Crystal record: La3Ag3SiGe2 (P-62m)

This crystal was modelled from GdAgGe (P-62m) by replacing Gd by La, then replacing 33.3% of the Ge by Si in an ordered pattern.

Structure relaxed by PBEsol in the program Quantum ESPRESSO. Relaxed separately: the machine-learned potential PET-OMAD-S.

Computing times, on virtual CPUs of a shared server
Method | k-points | One run
PBEsol (Quantum ESPRESSO) | 5×5×7 | 2.6 min on 8 CPUs
PET-OMAD-S | n/a | under 1 s on 1 CPU
One run is the wall time to compute the 9-atom cell from scratch, at fixed geometry with those k-points, plus any analysis of its bands, orbitals and charges, which differs between methods.

The crystal is hexagonal (P-62m). Its primitive cell in POSCAR format:
La3Ag3SiGe2
1.0
7.2835 0 0
-3.6418 6.3077 0
0 0 4.3621
Si Ge Ag La
1 2 3 3
Direct
0 0 0
0.3333 0.6667 0.5
0.6667 0.3333 0.5
0.7605 0 0.5
0.2395 0.2395 0.5
0 0.7605 0.5
0 0.4162 0
0.5838 0.5838 0
0.4162 0 0

Method | Formation energy (eV/atom) | Volume per atom (Å³) | Bulk modulus (GPa)
PBEsol | −0.624 | 22.27 | n/a
PET-OMAD-S | −0.674 | 22.09 | 77

It has no band gap in PBEsol.

At 0 K, PET-OMAD-S finds no imaginary vibration in a supercell of 18 atoms.